Crystal record: KAgBr2 (P4/nmm)

KAgBr2 was built from CsAgBr2 (P4/nmm) by replacing Cs by K.

How was it computed?
We optimised the atoms and lattice with plane-wave r2SCAN in our DFT code, keeping the symmetry. We then ran the hybrid HSE06 (our DFT code) on the result. For comparison we relaxed it with PBEsol (our DFT code) and the machine-learned potential MACE-MPA-0+D3(BJ).

Computing times, on virtual CPUs of a shared AMD EPYC server
Method | k-points | One run
r2SCAN (our DFT code) | 5×5×3 | 31 s on 1 CPU
PBEsol (our DFT code) | 5×5×3 | 18 s on 1 CPU
r2SCAN+D3(BJ)-ATM (our DFT code) | 5×5×3 | 16 s on 1 CPU
mBEEF (VASP) | 5×5×3 | not given
HSE06 (our DFT code) | 3×3×2 | 50 s on 1 CPU
DD-r2SCANH (our DFT code) | 3×3×2 | 56 s on 1 CPU
MACE-MPA-0+D3(BJ) | n/a | under 1 s on 1 CPU
One run is the wall time to compute the 8-atom cell from scratch, at fixed geometry with those k-points, plus any analysis of its bands, orbitals and charges, which differs between methods. One run of DD-r2SCANH (our DFT code) leaves out the run for its permittivity.

A machine-learned potential finds that this structure, once disturbed, distorts and gains at least 24 meV per atom. The formation energy's elemental references include the Br2 molecule.

What does the calculation predict?
Property | r2SCAN | HSE06 | PBEsol | MACE-MPA-0+D3(BJ)
Band gap (eV) | 2.18 | 2.82 | 1.49 | n/a
Formation energy (eV/atom) | −1.251 | n/a | −1.079 | −1.202
Volume per atom (Å³) | 33.20 | n/a | 31.71 | 32.48
Harmonic-mean electron mass (m_e) | 0.311 | n/a | 0.271 | n/a
Long-wavelength refractive index | 1.78 | n/a | 1.91 | n/a
Highest TO phonon at Γ (cm⁻¹) | 168 | n/a | 174 | 176

In r2SCAN the gap is indirect; the valence edge is mainly Br p and Ag d; the conduction edge is mainly Ag s and Br s. The hybrid DD-r2SCANH in our DFT code disagrees on the band gap, giving 4.33 eV.

What is known of its stability?
At 0 K, r2SCAN finds a vibration that is very soft or unstable.

Where are the atoms?
The crystal is tetragonal, P4/nmm (No. 129, origin choice 1), with a = 5.201 Å, c = 9.818 Å. Its sites are Br 2a (0, 0, 0), 2c (0, 1/2, 0.371); Ag 2c (0, 1/2, 0.105); K 2c (1/2, 0, 0.298). Ag has 5 Br at 2.61 to 2.80 Å.